Relaxed structures: BaCaCuGa

In BaCaCuGa, every Ga atom was replaced by Al, Ge or In. Each began in the structure of BaCaCuGa, and the atoms and the lattice relaxed within its symmetry.

BaCaCuGa (R3m), relaxed in r2SCAN (our DFT code):
{"group": "R3m", "cell": {"a": 4.386, "c": 23.613}, "sites": [["Ba", "3a", 0, 0, 0.0021], ["Ca", "3a", 0, 0, 0.1706], ["Cu", "3a", 0, 0, 0.7641], ["Ga", "3a", 0, 0, 0.4302]]}

BaCaCuGa (R3m), relaxed in PBEsol (our DFT code):
{"group": "R3m", "cell": {"a": 4.344, "c": 22.742}, "sites": [["Ba", "3a", 0, 0, 0.9994], ["Ca", "3a", 0, 0, 0.8278], ["Cu", "3a", 0, 0, 0.236], ["Ga", "3a", 0, 0, 0.5698]]}

BaCaCuGa (R3m), relaxed in SOGGA11 (VASP):
{"group": "R3m", "cell": {"a": 4.527, "c": 25.704}, "sites": [["Ba", "3a", 0, 0, 0.0098], ["Ca", "3a", 0, 0, 0.166], ["Cu", "3a", 0, 0, 0.7627], ["Ga", "3a", 0, 0, 0.4284]]}

BaCaCuGa (R3m), relaxed in r2SCAN+rVV10 (our DFT code):
{"group": "R3m", "cell": {"a": 4.363, "c": 23.275}, "sites": [["Ba", "3a", 0, 0, 0.0009], ["Ca", "3a", 0, 0, 0.1717], ["Cu", "3a", 0, 0, 0.764], ["Ga", "3a", 0, 0, 0.4303]]}

BaCaCuGa (R3m), relaxed in HSE06 (our DFT code):
{"group": "R3m", "cell": {"a": 4.5, "c": 22.963}, "sites": [["Ba", "3a", 0, 0, 0.0021], ["Ca", "3a", 0, 0, 0.1703], ["Cu", "3a", 0, 0, 0.7644], ["Ga", "3a", 0, 0, 0.4301]]}

BaCaCuAl (R3m), relaxed in PBEsol (our DFT code):
{"group": "R3m", "cell": {"a": 4.36, "c": 23.172}, "sites": [["Al", "3a", 0, 0, 0.5704], ["Ba", "3a", 0, 0, 0.0012], ["Ca", "3a", 0, 0, 0.8257], ["Cu", "3a", 0, 0, 0.2357]]}

BaCaCuAl (R3m), relaxed in SOGGA11 (VASP):
{"group": "R3m", "cell": {"a": 4.556, "c": 25.9}, "sites": [["Al", "3a", 0, 0, 0.4284], ["Ba", "3a", 0, 0, 0.0073], ["Ca", "3a", 0, 0, 0.1682], ["Cu", "3a", 0, 0, 0.763]]}

BaCaCuAl (R3m), relaxed in r2SCAN+rVV10 (our DFT code):
{"group": "R3m", "cell": {"a": 4.403, "c": 23.563}, "sites": [["Al", "3a", 0, 0, 0.43], ["Ba", "3a", 0, 0, 0.9993], ["Ca", "3a", 0, 0, 0.1733], ["Cu", "3a", 0, 0, 0.7644]]}

BaCaCuAl (R3m), relaxed in HSE06 (our DFT code):
{"group": "R3m", "cell": {"a": 4.468, "c": 23.915}, "sites": [["Al", "3a", 0, 0, 0.4294], ["Ba", "3a", 0, 0, 0.0003], ["Ca", "3a", 0, 0, 0.1728], ["Cu", "3a", 0, 0, 0.7646]]}

BaCaCuGe (R3m), relaxed in PBEsol (our DFT code):
{"group": "R3m", "cell": {"a": 4.256, "c": 23.951}, "sites": [["Ba", "3a", 0, 0, 0.9965], ["Ca", "3a", 0, 0, 0.8298], ["Cu", "3a", 0, 0, 0.2356], ["Ge", "3a", 0, 0, 0.5712]]}

BaCaCuGe (R3m), relaxed in SOGGA11 (VASP):
{"group": "R3m", "cell": {"a": 4.445, "c": 25.834}, "sites": [["Ba", "3a", 0, 0, 0.9901], ["Ca", "3a", 0, 0, 0.8336], ["Cu", "3a", 0, 0, 0.2364], ["Ge", "3a", 0, 0, 0.5729]]}

BaCaCuGe (R3m), relaxed in r2SCAN+rVV10 (our DFT code):
{"group": "R3m", "cell": {"a": 4.28, "c": 24.339}, "sites": [["Ba", "3a", 0, 0, 0.0037], ["Ca", "3a", 0, 0, 0.17], ["Cu", "3a", 0, 0, 0.7644], ["Ge", "3a", 0, 0, 0.4288]]}

BaCaCuGe (R3m), relaxed in HSE06 (our DFT code):
{"group": "R3m", "cell": {"a": 4.36, "c": 24.519}, "sites": [["Ba", "3a", 0, 0, 0.0055], ["Ca", "3a", 0, 0, 0.1687], ["Cu", "3a", 0, 0, 0.7645], ["Ge", "3a", 0, 0, 0.4283]]}

BaCaCuIn (R3m), relaxed in PBEsol (our DFT code):
{"group": "R3m", "cell": {"a": 4.634, "c": 21.62}, "sites": [["Ba", "3a", 0, 0, 0.9965], ["Ca", "3a", 0, 0, 0.1734], ["Cu", "3a", 0, 0, 0.7658], ["In", "3a", 0, 0, 0.4312]]}

BaCaCuIn (R3m), relaxed in SOGGA11 (VASP) (doubtful: it relaxed to a cell whose proportions differ from the given one's by over 8%):
{"group": "R3m", "cell": {"a": 4.784, "c": 25.404}, "sites": [["Ba", "3a", 0, 0, 0.9932], ["Ca", "3a", 0, 0, 0.8329], ["Cu", "3a", 0, 0, 0.2361], ["In", "3a", 0, 0, 0.5708]]}

BaCaCuIn (R3m), relaxed in r2SCAN+rVV10 (our DFT code):
{"group": "R3m", "cell": {"a": 4.653, "c": 22.167}, "sites": [["Ba", "3a", 0, 0, 0.0034], ["Ca", "3a", 0, 0, 0.8271], ["Cu", "3a", 0, 0, 0.2339], ["In", "3a", 0, 0, 0.5686]]}

BaCaCuIn (R3m), relaxed in HSE06 (our DFT code):
{"group": "R3m", "cell": {"a": 4.774, "c": 21.978}, "sites": [["Ba", "3a", 0, 0, 0.002], ["Ca", "3a", 0, 0, 0.8284], ["Cu", "3a", 0, 0, 0.2339], ["In", "3a", 0, 0, 0.5687]]}

BaCaCuAl (R3m), held on the lattice of BaCaCuGa, relaxed in r2SCAN (our DFT code):
{"group": "R3m", "cell": {"a": 4.386, "c": 23.613}, "sites": [["Al", "3a", 0, 0, 0.4299], ["Ba", "3a", 0, 0, 0.9989], ["Ca", "3a", 0, 0, 0.1736], ["Cu", "3a", 0, 0, 0.7646]]}

BaCaCuAl (R3m), held on the lattice of BaCaCuGa, relaxed in PBEsol (our DFT code):
{"group": "R3m", "cell": {"a": 4.344, "c": 22.742}, "sites": [["Al", "3a", 0, 0, 0.4299], ["Ba", "3a", 0, 0, 0.9973], ["Ca", "3a", 0, 0, 0.1754], ["Cu", "3a", 0, 0, 0.7645]]}

BaCaCuAl (R3m), held on the lattice of BaCaCuGa, relaxed in SOGGA11 (VASP):
{"group": "R3m", "cell": {"a": 4.527, "c": 25.713}, "sites": [["Al", "3a", 0, 0, 0.5716], ["Ba", "3a", 0, 0, 0.9937], ["Ca", "3a", 0, 0, 0.8308], ["Cu", "3a", 0, 0, 0.2369]]}

BaCaCuAl (R3m), held on the lattice of BaCaCuGa, relaxed in r2SCAN+rVV10 (our DFT code):
{"group": "R3m", "cell": {"a": 4.363, "c": 23.27}, "sites": [["Al", "3a", 0, 0, 0.43], ["Ba", "3a", 0, 0, 0.9979], ["Ca", "3a", 0, 0, 0.1746], ["Cu", "3a", 0, 0, 0.7645]]}

BaCaCuAl (R3m), held on the lattice of BaCaCuGa, relaxed in HSE06 (our DFT code):
{"group": "R3m", "cell": {"a": 4.501, "c": 22.948}, "sites": [["Al", "3a", 0, 0, 0.57], ["Ba", "3a", 0, 0, 0.001], ["Ca", "3a", 0, 0, 0.8268], ["Cu", "3a", 0, 0, 0.2351]]}
